Relaxed structures: InGaTe

A uniaxial stress strained InGaTe along [0001]. Positive strain is tensile. The atoms and the rest of the lattice relaxed, so that the only stress is the imposed one.

InGaTe (P3m1), relaxed in vdW-DF3-opt2 (Quantum ESPRESSO):
{"group": "P3m1", "cell": {"a": 4.345, "c": 5.148}, "sites": [["Ga", "1b", "1/3", "2/3", 0.3298], ["In", "1a", 0, 0, 0], ["Te", "1c", "2/3", "1/3", 0.6321]]}

InGaTe (P3m1), relaxed in r2SCAN+SOC (our DFT code):
{"group": "P3m1", "cell": {"a": 4.222, "c": 5.331}, "sites": [["Ga", "1b", "1/3", "2/3", 0.3296], ["In", "1a", 0, 0, 0.0034], ["Te", "1c", "2/3", "1/3", 0.6289]]}

InGaTe (P3m1), relaxed in HSE06 (our DFT code):
{"group": "P3m1", "cell": {"a": 4.362, "c": 5.163}, "sites": [["Ga", "1b", "1/3", "2/3", 0.3339], ["In", "1a", 0, 0, 0.9983], ["Te", "1c", "2/3", "1/3", 0.6297]]}

InGaTe (P3m1), relaxed in HISS+SOC (our DFT code):
{"group": "P3m1", "cell": {"a": 4.306, "c": 5.251}, "sites": [["Ga", "1b", "1/3", "2/3", 0.3355], ["In", "1a", 0, 0, 0.9952], ["Te", "1c", "2/3", "1/3", 0.6313]]}

InGaTe (P3m1), relaxed in LDA (CP2K):
{"group": "P3m1", "cell": {"a": 4.118, "c": 5.254}, "sites": [["Ga", "1b", "1/3", "2/3", 0.3262], ["In", "1a", 0, 0, 0.0057], ["Te", "1c", "2/3", "1/3", 0.6301]]}

InGaTe (P3m1), -2% uniaxial strain along [0001], relaxed in r2SCAN (our DFT code):
{"group": "P3m1", "cell": {"a": 4.273, "c": 5.219}, "sites": [["Ga", "1b", "1/3", "2/3", 0.3288], ["In", "1a", 0, 0, 0.0032], ["Te", "1c", "2/3", "1/3", 0.6299]]}

InGaTe (P3m1), -2% uniaxial strain along [0001], relaxed in PBEsol (our DFT code):
{"group": "P3m1", "cell": {"a": 4.175, "c": 5.221}, "sites": [["Ga", "1b", "1/3", "2/3", 0.3268], ["In", "1a", 0, 0, 0.0052], ["Te", "1c", "2/3", "1/3", 0.6299]]}

InGaTe (P3m1), -2% uniaxial strain along [0001], relaxed in vdW-DF3-opt2 (Quantum ESPRESSO):
{"group": "P3m1", "cell": {"a": 4.382, "c": 5.049}, "sites": [["Ga", "1b", "1/3", "2/3", 0.3283], ["In", "1a", 0, 0, 0.001], ["Te", "1c", "2/3", "1/3", 0.6325]]}

InGaTe (P3m1), -2% uniaxial strain along [0001], relaxed in r2SCAN+SOC (our DFT code):
{"group": "P3m1", "cell": {"a": 4.267, "c": 5.225}, "sites": [["Ga", "1b", "1/3", "2/3", 0.3281], ["In", "1a", 0, 0, 0.0037], ["Te", "1c", "2/3", "1/3", 0.6301]]}

InGaTe (P3m1), -2% uniaxial strain along [0001], relaxed in HSE06 (our DFT code):
{"group": "P3m1", "cell": {"a": 4.392, "c": 5.092}, "sites": [["Ga", "1b", "1/3", "2/3", 0.333], ["In", "1a", 0, 0, 0.9994], ["Te", "1c", "2/3", "1/3", 0.6295]]}

InGaTe (P3m1), -2% uniaxial strain along [0001], relaxed in HISS+SOC (our DFT code):
{"group": "P3m1", "cell": {"a": 4.348, "c": 5.147}, "sites": [["Ga", "1b", "1/3", "2/3", 0.3334], ["In", "1a", 0, 0, 0.997], ["Te", "1c", "2/3", "1/3", 0.6315]]}

InGaTe (P3m1), -2% uniaxial strain along [0001], relaxed in LDA (CP2K):
{"group": "P3m1", "cell": {"a": 4.159, "c": 5.148}, "sites": [["Ga", "1b", "1/3", "2/3", 0.3242], ["In", "1a", 0, 0, 0.0061], ["Te", "1c", "2/3", "1/3", 0.6316]]}

InGaTe (P3m1), -1% uniaxial strain along [0001], relaxed in r2SCAN (our DFT code):
{"group": "P3m1", "cell": {"a": 4.248, "c": 5.272}, "sites": [["Ga", "1b", "1/3", "2/3", 0.3293], ["In", "1a", 0, 0, 0.0032], ["Te", "1c", "2/3", "1/3", 0.6294]]}

InGaTe (P3m1), -1% uniaxial strain along [0001], relaxed in PBEsol (our DFT code):
{"group": "P3m1", "cell": {"a": 4.153, "c": 5.274}, "sites": [["Ga", "1b", "1/3", "2/3", 0.3277], ["In", "1a", 0, 0, 0.005], ["Te", "1c", "2/3", "1/3", 0.6292]]}

InGaTe (P3m1), -1% uniaxial strain along [0001], relaxed in vdW-DF3-opt2 (Quantum ESPRESSO):
{"group": "P3m1", "cell": {"a": 4.363, "c": 5.101}, "sites": [["Ga", "1b", "1/3", "2/3", 0.3291], ["In", "1a", 0, 0, 0.0004], ["Te", "1c", "2/3", "1/3", 0.6323]]}

InGaTe (P3m1), -1% uniaxial strain along [0001], relaxed in r2SCAN+SOC (our DFT code):
{"group": "P3m1", "cell": {"a": 4.242, "c": 5.278}, "sites": [["Ga", "1b", "1/3", "2/3", 0.3287], ["In", "1a", 0, 0, 0.0036], ["Te", "1c", "2/3", "1/3", 0.6296]]}

InGaTe (P3m1), -1% uniaxial strain along [0001], relaxed in HSE06 (our DFT code):
{"group": "P3m1", "cell": {"a": 4.372, "c": 5.144}, "sites": [["Ga", "1b", "1/3", "2/3", 0.3338], ["In", "1a", 0, 0, 0.9987], ["Te", "1c", "2/3", "1/3", 0.6294]]}

InGaTe (P3m1), -1% uniaxial strain along [0001], relaxed in HISS+SOC (our DFT code):
{"group": "P3m1", "cell": {"a": 4.324, "c": 5.199}, "sites": [["Ga", "1b", "1/3", "2/3", 0.3345], ["In", "1a", 0, 0, 0.9959], ["Te", "1c", "2/3", "1/3", 0.6315]]}

InGaTe (P3m1), -1% uniaxial strain along [0001], relaxed in LDA (CP2K):
{"group": "P3m1", "cell": {"a": 4.139, "c": 5.201}, "sites": [["Ga", "1b", "1/3", "2/3", 0.3251], ["In", "1a", 0, 0, 0.0059], ["Te", "1c", "2/3", "1/3", 0.6309]]}

InGaTe (P3m1), +1% uniaxial strain along [0001], relaxed in r2SCAN (our DFT code):
{"group": "P3m1", "cell": {"a": 4.21, "c": 5.379}, "sites": [["Ga", "1b", "1/3", "2/3", 0.3312], ["In", "1a", 0, 0, 0.0028], ["Te", "1c", "2/3", "1/3", 0.6279]]}

InGaTe (P3m1), +1% uniaxial strain along [0001], relaxed in PBEsol (our DFT code):
{"group": "P3m1", "cell": {"a": 4.111, "c": 5.381}, "sites": [["Ga", "1b", "1/3", "2/3", 0.3296], ["In", "1a", 0, 0, 0.0043], ["Te", "1c", "2/3", "1/3", 0.628]]}

InGaTe (P3m1), +1% uniaxial strain along [0001], relaxed in vdW-DF3-opt2 (Quantum ESPRESSO):
{"group": "P3m1", "cell": {"a": 4.32, "c": 5.204}, "sites": [["Ga", "1b", "1/3", "2/3", 0.3304], ["In", "1a", 0, 0, 0.9997], ["Te", "1c", "2/3", "1/3", 0.6319]]}

InGaTe (P3m1), +1% uniaxial strain along [0001], relaxed in r2SCAN+SOC (our DFT code):
{"group": "P3m1", "cell": {"a": 4.203, "c": 5.385}, "sites": [["Ga", "1b", "1/3", "2/3", 0.3306], ["In", "1a", 0, 0, 0.0032], ["Te", "1c", "2/3", "1/3", 0.6281]]}

InGaTe (P3m1), +1% uniaxial strain along [0001], relaxed in HSE06 (our DFT code):
{"group": "P3m1", "cell": {"a": 4.326, "c": 5.248}, "sites": [["Ga", "1b", "1/3", "2/3", 0.3356], ["In", "1a", 0, 0, 0.9965], ["Te", "1c", "2/3", "1/3", 0.6298]]}

InGaTe (P3m1), +1% uniaxial strain along [0001], relaxed in HISS+SOC (our DFT code):
{"group": "P3m1", "cell": {"a": 4.286, "c": 5.304}, "sites": [["Ga", "1b", "1/3", "2/3", 0.3366], ["In", "1a", 0, 0, 0.9948], ["Te", "1c", "2/3", "1/3", 0.6304]]}

InGaTe (P3m1), +1% uniaxial strain along [0001], relaxed in LDA (CP2K):
{"group": "P3m1", "cell": {"a": 4.099, "c": 5.306}, "sites": [["Ga", "1b", "1/3", "2/3", 0.3272], ["In", "1a", 0, 0, 0.0053], ["Te", "1c", "2/3", "1/3", 0.6294]]}

InGaTe (P3m1), +2% uniaxial strain along [0001], relaxed in r2SCAN (our DFT code):
{"group": "P3m1", "cell": {"a": 4.191, "c": 5.432}, "sites": [["Ga", "1b", "1/3", "2/3", 0.3323], ["In", "1a", 0, 0, 0.0026], ["Te", "1c", "2/3", "1/3", 0.6271]]}

InGaTe (P3m1), +2% uniaxial strain along [0001], relaxed in PBEsol (our DFT code):
{"group": "P3m1", "cell": {"a": 4.093, "c": 5.434}, "sites": [["Ga", "1b", "1/3", "2/3", 0.3307], ["In", "1a", 0, 0, 0.004], ["Te", "1c", "2/3", "1/3", 0.6272]]}

InGaTe (P3m1), +2% uniaxial strain along [0001], relaxed in vdW-DF3-opt2 (Quantum ESPRESSO):
{"group": "P3m1", "cell": {"a": 4.294, "c": 5.256}, "sites": [["Ga", "1b", "1/3", "2/3", 0.3308], ["In", "1a", 0, 0, 0.9995], ["Te", "1c", "2/3", "1/3", 0.6316]]}

InGaTe (P3m1), +2% uniaxial strain along [0001], relaxed in r2SCAN+SOC (our DFT code):
{"group": "P3m1", "cell": {"a": 4.185, "c": 5.438}, "sites": [["Ga", "1b", "1/3", "2/3", 0.3317], ["In", "1a", 0, 0, 0.003], ["Te", "1c", "2/3", "1/3", 0.6272]]}

InGaTe (P3m1), +2% uniaxial strain along [0001], relaxed in HSE06 (our DFT code):
{"group": "P3m1", "cell": {"a": 4.307, "c": 5.3}, "sites": [["Ga", "1b", "1/3", "2/3", 0.3366], ["In", "1a", 0, 0, 0.996], ["Te", "1c", "2/3", "1/3", 0.6294]]}

InGaTe (P3m1), +2% uniaxial strain along [0001], relaxed in HISS+SOC (our DFT code):
{"group": "P3m1", "cell": {"a": 4.263, "c": 5.357}, "sites": [["Ga", "1b", "1/3", "2/3", 0.3375], ["In", "1a", 0, 0, 0.9948], ["Te", "1c", "2/3", "1/3", 0.6296]]}

InGaTe (P3m1), +2% uniaxial strain along [0001], relaxed in LDA (CP2K):
{"group": "P3m1", "cell": {"a": 4.081, "c": 5.359}, "sites": [["Ga", "1b", "1/3", "2/3", 0.3283], ["In", "1a", 0, 0, 0.0049], ["Te", "1c", "2/3", "1/3", 0.6286]]}

InGaTe (P3m1), +2% uniaxial strain along [0001], other dimensions held, relaxed in r2SCAN (our DFT code):
{"group": "P3m1", "cell": {"a": 4.228, "c": 5.432}, "sites": [["Ga", "1b", "1/3", "2/3", 0.3336], ["In", "1a", 0, 0, 0.0014], ["Te", "1c", "2/3", "1/3", 0.6269]]}

InGaTe (P3m1), +2% uniaxial strain along [0001], other dimensions held, relaxed in PBEsol (our DFT code):
{"group": "P3m1", "cell": {"a": 4.131, "c": 5.434}, "sites": [["Ga", "1b", "1/3", "2/3", 0.3317], ["In", "1a", 0, 0, 0.0031], ["Te", "1c", "2/3", "1/3", 0.6271]]}

InGaTe (P3m1), +2% uniaxial strain along [0001], other dimensions held, relaxed in vdW-DF3-opt2 (Quantum ESPRESSO):
{"group": "P3m1", "cell": {"a": 4.343, "c": 5.256}, "sites": [["Ga", "1b", "1/3", "2/3", 0.3328], ["In", "1a", 0, 0, 0.9976], ["Te", "1c", "2/3", "1/3", 0.6315]]}

InGaTe (P3m1), +2% uniaxial strain along [0001], other dimensions held, relaxed in r2SCAN+SOC (our DFT code):
{"group": "P3m1", "cell": {"a": 4.222, "c": 5.438}, "sites": [["Ga", "1b", "1/3", "2/3", 0.3329], ["In", "1a", 0, 0, 0.0018], ["Te", "1c", "2/3", "1/3", 0.6271]]}

InGaTe (P3m1), +2% uniaxial strain along [0001], other dimensions held, relaxed in HSE06 (our DFT code):
{"group": "P3m1", "cell": {"a": 4.348, "c": 5.3}, "sites": [["Ga", "1b", "1/3", "2/3", 0.338], ["In", "1a", 0, 0, 0.9944], ["Te", "1c", "2/3", "1/3", 0.6295]]}

InGaTe (P3m1), +2% uniaxial strain along [0001], other dimensions held, relaxed in HISS+SOC (our DFT code):
{"group": "P3m1", "cell": {"a": 4.306, "c": 5.357}, "sites": [["Ga", "1b", "1/3", "2/3", 0.3389], ["In", "1a", 0, 0, 0.9927], ["Te", "1c", "2/3", "1/3", 0.6302]]}

InGaTe (P3m1), +2% uniaxial strain along [0001], other dimensions held, relaxed in LDA (CP2K):
{"group": "P3m1", "cell": {"a": 4.118, "c": 5.359}, "sites": [["Ga", "1b", "1/3", "2/3", 0.3291], ["In", "1a", 0, 0, 0.0041], ["Te", "1c", "2/3", "1/3", 0.6287]]}
